Relaxed structures: Rb2TeN2

In Rb2TeN2, one N atom in 12 was replaced by C, O or Si. All runs used one cell of 30 atoms, in which the atoms and the lattice relaxed.

Rb2TeN2 (C2/c), relaxed in HSE06:
{"group": "C2/c", "cell": {"a": 10.682, "b": 6.133, "c": 10.69, "beta": 109.26}, "sites": [["N", "8f", 0.2314, 0.1775, 0.5178], ["Rb", "8f", 0.1258, 0.2458, 0.124], ["Te", "4e", 0, 0.2539, 0.75]]}

C substituting for N in Rb2TeN2 (C2/c), 1 in 12, spin-polarized, relaxed in PBEsol:
30
Lattice="5.1871 -9.0133 0.0236 -5.2333 -9.0402 0.0351 3.4585 0.0411 -9.8246" pbc="T T T"
N 5.811 -10.973 -9.61
C 0.571 -7.909 -9.601
N 5.744 -4.904 -9.65
Rb 4.44 -13.658 -8.651
Rb 4.098 -7.434 -8.711
Rb -0.856 -10.404 -8.581
Te 2.643 -10.606 -7.313
Te 2.638 -4.372 -7.307
Te 2.414 -16.496 -7.207
Rb 0.81 -7.507 -6.332
Rb 0.809 -13.488 -6.073
Rb 6.035 -10.459 -6.09
N 4.577 -7.946 -5.068
N -0.618 -4.995 -5.14
N -0.646 -10.909 -5.03
N 4.043 -13.116 -4.718
N 4.059 -7.032 -4.714
N -1.173 -10.019 -4.628
Rb 2.589 -10.551 -3.677
Rb 2.587 -4.524 -3.685
Rb -2.602 -7.516 -3.383
Te 0.992 -7.538 -2.546
Te 0.801 -1.601 -2.479
Te 0.748 -13.423 -2.442
Rb -0.947 -4.631 -1.176
Rb -1.024 -10.409 -1.107
Rb 4.48 -7.558 -1.083
N -2.289 -7.039 -0.226
N -2.422 -13.071 -0.134
N 2.872 -10.096 -0.129

O substituting for N in Rb2TeN2 (C2/c), 1 in 12, spin-polarized, relaxed in PBEsol:
30
Lattice="5.2642 -8.9922 0.0274 -5.1961 -8.9526 0.0916 3.5217 0.052 -9.8922" pbc="T T T"
N 5.893 -10.959 -9.705
N 5.861 -4.954 -9.738
N 1.757 -6.172 -9.254
O 0.904 -6.965 -8.909
Rb 4.415 -13.541 -8.691
Rb -0.748 -10.31 -8.652
Rb 4.364 -7.526 -8.727
Te 2.619 -4.493 -7.471
Te 2.66 -10.54 -7.383
Te 2.591 -16.487 -7.3
Rb 6.07 -10.47 -6.16
Rb 0.937 -13.487 -6.124
Rb 0.853 -7.522 -6.149
N -0.618 -10.965 -5.119
N 4.621 -7.965 -5.137
N -0.605 -4.97 -5.146
N 4.094 -7.054 -4.782
N 4.13 -13.059 -4.748
N -1.129 -10.056 -4.737
Rb 2.662 -10.517 -3.71
Rb 2.637 -4.554 -3.709
Rb -2.578 -7.509 -3.634
Te 0.889 -13.479 -2.47
Te 0.928 -7.528 -2.496
Te 0.886 -1.532 -2.508
Rb -0.847 -4.499 -1.335
Rb -0.849 -10.506 -1.182
Rb 4.397 -7.55 -1.209
N 2.902 -10.108 -0.179
N -2.328 -13.057 -0.129

O substituting for N in Rb2TeN2 (C2/c), 1 in 12, spin-polarized, relaxed in r2SCAN:
30
Lattice="5.3441 -9.1071 0.0345 -5.2656 -9.0616 0.0938 3.5665 0.0551 -10.0309" pbc="T T T"
N 5.948 -4.997 -9.867
N 5.981 -11.076 -9.832
N 1.713 -6.351 -9.454
O 0.895 -7.153 -9.085
Rb 4.485 -13.719 -8.801
Rb -0.739 -10.404 -8.773
Rb 4.425 -7.611 -8.837
Te 2.65 -4.552 -7.584
Te 2.707 -10.663 -7.474
Te 2.636 -16.681 -7.391
Rb 0.946 -13.648 -6.204
Rb 6.169 -10.604 -6.24
Rb 0.874 -7.604 -6.239
N -0.629 -11.079 -5.185
N 4.683 -8.055 -5.19
N -0.606 -5.011 -5.2
N 4.158 -7.149 -4.851
N 4.208 -13.226 -4.796
N -1.135 -10.177 -4.806
Rb 2.679 -4.597 -3.761
Rb 2.71 -10.641 -3.748
Rb -2.609 -7.586 -3.683
Te 0.913 -13.645 -2.49
Te 0.942 -7.611 -2.522
Te 0.904 -1.542 -2.536
Rb -0.86 -4.543 -1.325
Rb -0.849 -10.626 -1.188
Rb 4.461 -7.634 -1.218
N 2.941 -10.238 -0.169
N -2.36 -13.222 -0.12

O substituting for N in Rb2TeN2 (C2/c), 1 in 12, spin-polarized, relaxed in HSE06:
30
Lattice="5.3893 -9.1847 0.0441 -5.3298 -9.1504 0.084 3.5844 0.0585 -10.135" pbc="T T T"
N 5.97 -5.023 -9.962
N 6.025 -11.174 -9.93
N 1.732 -6.365 -9.525
O 0.954 -7.181 -9.151
Rb 4.497 -13.834 -8.898
Rb -0.766 -10.488 -8.884
Rb 4.445 -7.673 -8.935
Te 2.659 -4.584 -7.654
Te 2.706 -10.754 -7.556
Te 2.635 -16.829 -7.481
Rb 0.937 -13.771 -6.274
Rb 6.204 -10.68 -6.308
Rb 0.854 -7.68 -6.299
N -0.623 -5.05 -5.27
N -0.67 -11.186 -5.245
N 4.705 -8.115 -5.242
N 4.238 -13.352 -4.857
N -1.171 -10.291 -4.869
N 4.182 -7.214 -4.912
Rb 2.707 -10.749 -3.788
Rb 2.697 -4.65 -3.786
Rb -2.66 -7.675 -3.718
Te 0.932 -7.692 -2.552
Te 0.9 -1.566 -2.563
Te 0.897 -13.783 -2.518
Rb -0.886 -4.597 -1.35
Rb -0.887 -10.724 -1.203
Rb 4.493 -7.715 -1.233
N 2.96 -10.345 -0.162
N -2.421 -13.349 -0.116

Si substituting for N in Rb2TeN2 (C2/c), 1 in 12, spin-polarized, relaxed in PBEsol:
30
Lattice="5.1185 -9.0897 0.2036 -5.315 -9.2059 0.0354 3.2922 0.17 -9.9309" pbc="T T T"
N 5.628 -4.998 -9.67
N 5.615 -10.858 -9.634
Si -0.198 -8.019 -9.359
Rb 3.41 -7.393 -8.93
Rb 4.316 -13.606 -8.682
Rb -1.053 -11.067 -8.629
Te 2.783 -16.792 -7.596
Te 2.394 -10.585 -7.324
Te 2.493 -4.411 -7.191
Rb 0.669 -13.585 -6.026
Rb 5.877 -10.488 -5.98
Rb 0.866 -7.49 -6.014
N 4.61 -7.833 -5.084
N -0.713 -4.996 -5.13
N -0.824 -10.963 -5.038
N -1.347 -10.061 -4.66
N 4.051 -6.954 -4.7
N 3.878 -13.172 -4.585
Rb 2.43 -10.63 -3.586
Rb 2.474 -4.45 -3.599
Rb -2.696 -7.601 -2.957
Te 0.843 -7.56 -2.486
Te 0.595 -13.543 -2.446
Te 0.744 -1.48 -2.367
Rb 4.154 -7.472 -1.291
Rb -1.082 -10.654 -1.072
Rb -1.131 -4.717 -1.149
N -2.49 -13.442 -0.059
N 2.759 -10.077 -0.073
N -2.618 -6.988 -0.063

Si substituting for N in Rb2TeN2 (C2/c), 1 in 12, spin-polarized, relaxed in HSE06:
30
Lattice="5.2643 -9.3092 0.1884 -5.4618 -9.4268 -0.0211 3.351 0.1304 -10.2567" pbc="T T T"
N 5.769 -11.12 -9.956
N 5.808 -5.24 -9.928
Si -0.25 -8.143 -9.64
Rb 3.389 -7.606 -9.288
Rb -1.106 -11.323 -9.058
Rb 4.442 -13.929 -9.044
Te 2.916 -17.164 -7.951
Te 2.459 -10.871 -7.6
Te 2.575 -4.52 -7.471
Rb 0.617 -13.8 -6.239
Rb 5.972 -10.891 -6.172
Rb 0.918 -7.699 -6.215
N 4.869 -8.026 -5.381
N -0.933 -11.099 -5.266
N -0.84 -5.206 -5.343
N 4.284 -7.197 -4.98
N -1.463 -10.212 -4.917
N 3.933 -13.595 -4.833
Rb 2.551 -4.605 -3.76
Rb 2.482 -10.93 -3.738
Rb -2.784 -7.809 -2.964
Te 0.594 -13.895 -2.587
Te 0.862 -7.788 -2.595
Te 0.741 -1.607 -2.534
Rb 4.275 -7.727 -1.387
Rb -1.168 -4.849 -1.248
Rb -1.136 -10.977 -1.149
N -2.719 -7.117 -0.052
N -2.57 -13.854 -0.031
N 2.815 -10.284 -0.015
